Relaxed structures: Ca5AuZn4

The amount of Sr in Ca5AuZn4 was varied, by putting it in place of one Ca atom (site 2 of 3) in cells of 20 and 10 atoms. In each cell the atoms and the lattice relaxed.

Ca5AuZn4 (P4/mmm), relaxed in PBEsol (Quantum ESPRESSO):
{"group": "P4/mmm", "cell": {"a": 3.583, "c": 18.146}, "sites": [["Au", "1d", 0.5, 0.5, 0.5], ["Ca", "1a", 0, 0, 0], ["Ca", "2g", 0, 0, 0.2012], ["Ca", "2g", 0, 0, 0.4035], ["Zn", "2h", 0.5, 0.5, 0.1004], ["Zn", "2h", 0.5, 0.5, 0.2997]]}

Ca5AuZn4 (P4/mmm), relaxed in PBEsol+SOC (our DFT code):
{"group": "P4/mmm", "cell": {"a": 3.594, "c": 18.105}, "sites": [["Au", "1d", 0.5, 0.5, 0.5], ["Ca", "1a", 0, 0, 0], ["Ca", "2g", 0, 0, 0.2017], ["Ca", "2g", 0, 0, 0.4044], ["Zn", "2h", 0.5, 0.5, 0.1005], ["Zn", "2h", 0.5, 0.5, 0.3006]]}

Ca5AuZn4 (P4/mmm), relaxed in HSE06 (our DFT code):
{"group": "P4/mmm", "cell": {"a": 3.672, "c": 18.804}, "sites": [["Au", "1d", 0.5, 0.5, 0.5], ["Ca", "1a", 0, 0, 0], ["Ca", "2g", 0, 0, 0.2018], ["Ca", "2g", 0, 0, 0.4043], ["Zn", "2h", 0.5, 0.5, 0.1004], ["Zn", "2h", 0.5, 0.5, 0.3001]]}

Ca5AuZn4 (P4/mmm), relaxed in vdW-DF-C09 (SIESTA):
{"group": "P4/mmm", "cell": {"a": 3.59, "c": 18.048}, "sites": [["Au", "1d", 0.5, 0.5, 0.5], ["Ca", "1a", 0, 0, 0], ["Ca", "2g", 0, 0, 0.2017], ["Ca", "2g", 0, 0, 0.4025], ["Zn", "2h", 0.5, 0.5, 0.1005], ["Zn", "2h", 0.5, 0.5, 0.3019]]}

Sr substituting for Ca (site 2 of 3) in Ca5AuZn4 (P4/mmm), 10% Sr, relaxed in r2SCAN (our DFT code):
20
Lattice="-3.6613 3.6613 0 -3.6613 -3.6613 0 3.6613 0 18.3728" pbc="T T T"
Zn -1.831 -1.831 1.723
Zn -1.831 1.831 1.723
Ca -3.661 0 3.699
Sr 0 0 3.698
Zn -1.831 -1.831 5.638
Zn -1.831 1.831 5.638
Ca -3.661 0 7.441
Ca 0 0 7.487
Au -1.831 -1.831 9.221
Au -1.831 1.831 9.221
Ca -3.661 0 10.98
Ca 0 0 10.996
Zn -1.831 -1.831 12.858
Zn -1.831 1.831 12.858
Ca -3.661 0 14.646
Ca 0 0 14.662
Zn -1.831 -1.831 16.493
Zn -1.831 1.831 16.493
Ca -3.661 0 18.29
Ca 0 0 18.337

Sr substituting for Ca (site 2 of 3) in Ca5AuZn4 (P4/mmm), 10% Sr, relaxed in PBEsol (Quantum ESPRESSO):
20
Lattice="-3.615 3.615 0 -3.615 -3.615 0 3.615 0 18.0939" pbc="T T T"
Zn -1.807 -1.807 1.703
Zn -1.807 1.807 1.703
Ca -3.615 0 3.639
Sr 0 0 3.638
Zn -1.807 -1.807 5.55
Zn -1.807 1.807 5.55
Ca -3.615 0 7.332
Ca 0 0 7.369
Au -1.807 -1.807 9.081
Au -1.807 1.807 9.081
Ca -3.615 0 10.814
Ca 0 0 10.826
Zn -1.807 -1.807 12.659
Zn -1.807 1.807 12.659
Ca -3.615 0 14.428
Ca 0 0 14.442
Zn -1.807 -1.807 16.243
Zn -1.807 1.807 16.243
Ca -3.615 0 18.017
Ca 0 0 18.056

Sr substituting for Ca (site 2 of 3) in Ca5AuZn4 (P4/mmm), 10% Sr, relaxed in PBEsol+SOC (our DFT code):
20
Lattice="-3.6229 3.6229 0 -3.6229 -3.6229 0 3.6229 0 18.0877" pbc="T T T"
Zn -1.811 -1.811 1.702
Zn -1.811 1.811 1.702
Ca -3.623 0 3.649
Sr 0 0 3.646
Zn -1.811 -1.811 5.567
Zn -1.811 1.811 5.567
Ca -3.623 0 7.348
Ca 0 0 7.384
Au -1.811 -1.811 9.077
Au -1.811 1.811 9.077
Ca -3.623 0 10.792
Ca 0 0 10.803
Zn -1.811 -1.811 12.638
Zn -1.811 1.811 12.638
Ca -3.623 0 14.414
Ca 0 0 14.428
Zn -1.811 -1.811 16.237
Zn -1.811 1.811 16.237
Ca -3.623 0 18.009
Ca 0 0 18.05

Sr substituting for Ca (site 2 of 3) in Ca5AuZn4 (P4/mmm), 10% Sr, relaxed in HSE06 (our DFT code):
20
Lattice="-3.7138 3.7138 0 -3.7138 -3.7138 0 3.7138 0 18.6724" pbc="T T T"
Zn -1.857 -1.857 1.764
Zn -1.857 1.857 1.764
Ca -3.714 0 3.766
Sr 0 0 3.765
Zn -1.857 -1.857 5.722
Zn -1.857 1.857 5.722
Ca -3.714 0 7.572
Ca 0 0 7.619
Au -1.857 -1.857 9.368
Au -1.857 1.857 9.368
Ca -3.714 0 11.14
Ca 0 0 11.158
Zn -1.857 -1.857 13.067
Zn -1.857 1.857 13.067
Ca -3.714 0 14.879
Ca 0 0 14.897
Zn -1.857 -1.857 16.762
Zn -1.857 1.857 16.762
Ca -3.714 0 18.594
Ca 0 0 18.642

Sr substituting for Ca (site 2 of 3) in Ca5AuZn4 (P4/mmm), 10% Sr, relaxed in vdW-DF-C09 (SIESTA):
20
Lattice="-3.6253 3.6253 0 -3.6253 -3.6253 0 3.6253 0 18.001" pbc="T T T"
Zn -1.813 -1.813 1.682
Zn -1.813 1.813 1.682
Ca -3.625 0 3.621
Sr 0 0 3.621
Zn -1.813 -1.813 5.548
Zn -1.813 1.813 5.548
Ca -3.625 0 7.281
Ca 0 0 7.317
Au -1.813 -1.813 9.039
Au -1.813 1.813 9.039
Ca -3.625 0 10.778
Ca 0 0 10.789
Zn -1.813 -1.813 12.56
Zn -1.813 1.813 12.56
Ca -3.625 0 14.351
Ca 0 0 14.365
Zn -1.813 -1.813 16.174
Zn -1.813 1.813 16.174
Ca -3.625 0 17.922
Ca 0 0 17.959

Sr substituting for Ca (site 2 of 3) in Ca5AuZn4 (P4/mmm), 20% Sr, relaxed in r2SCAN (our DFT code):
10
Lattice="3.6936 0 0 0 3.6936 0 0 0 18.3758" pbc="T T T"
Zn 1.847 1.847 1.615
Sr 0 0 3.711
Zn 1.847 1.847 5.751
Ca 0 0 7.518
Au 1.847 1.847 9.249
Ca 0 0 10.994
Zn 1.847 1.847 12.851
Ca 0 0 14.63
Zn 1.847 1.847 16.478
Ca 0 0 18.27

Sr substituting for Ca (site 2 of 3) in Ca5AuZn4 (P4/mmm), 20% Sr, relaxed in PBEsol (Quantum ESPRESSO):
10
Lattice="3.6377 0 0 0 3.6377 0 0 0 18.1816" pbc="T T T"
Zn 1.819 1.819 1.619
Sr 0 0 3.668
Zn 1.819 1.819 5.678
Ca 0 0 7.439
Au 1.819 1.819 9.152
Ca 0 0 10.875
Zn 1.819 1.819 12.709
Ca 0 0 14.479
Zn 1.819 1.819 16.298
Ca 0 0 18.081

Sr substituting for Ca (site 2 of 3) in Ca5AuZn4 (P4/mmm), 20% Sr, relaxed in PBEsol+SOC (our DFT code):
10
Lattice="3.6448 0 0 0 3.6448 0 0 0 18.1777" pbc="T T T"
Zn 1.822 1.822 1.621
Sr 0 0 3.677
Zn 1.822 1.822 5.697
Ca 0 0 7.453
Au 1.822 1.822 9.147
Ca 0 0 10.857
Zn 1.822 1.822 12.691
Ca 0 0 14.468
Zn 1.822 1.822 16.292
Ca 0 0 18.076

Sr substituting for Ca (site 2 of 3) in Ca5AuZn4 (P4/mmm), 20% Sr, relaxed in HSE06 (our DFT code):
10
Lattice="3.7273 0 0 0 3.7273 0 0 0 18.8957" pbc="T T T"
Zn 1.864 1.864 1.696
Sr 0 0 3.822
Zn 1.864 1.864 5.886
Ca 0 0 7.735
Au 1.864 1.864 9.507
Ca 0 0 11.283
Zn 1.864 1.864 13.221
Ca 0 0 15.041
Zn 1.864 1.864 16.935
Ca 0 0 18.801

Sr substituting for Ca (site 2 of 3) in Ca5AuZn4 (P4/mmm), 20% Sr, relaxed in vdW-DF-C09 (SIESTA):
10
Lattice="3.6491 0 0 0 3.6491 0 0 0 18.028" pbc="T T T"
Zn 1.825 1.825 1.604
Sr 0 0 3.637
Zn 1.825 1.825 5.642
Ca 0 0 7.354
Au 1.825 1.825 9.071
Ca 0 0 10.802
Zn 1.825 1.825 12.564
Ca 0 0 14.356
Zn 1.825 1.825 16.191
Ca 0 0 17.933
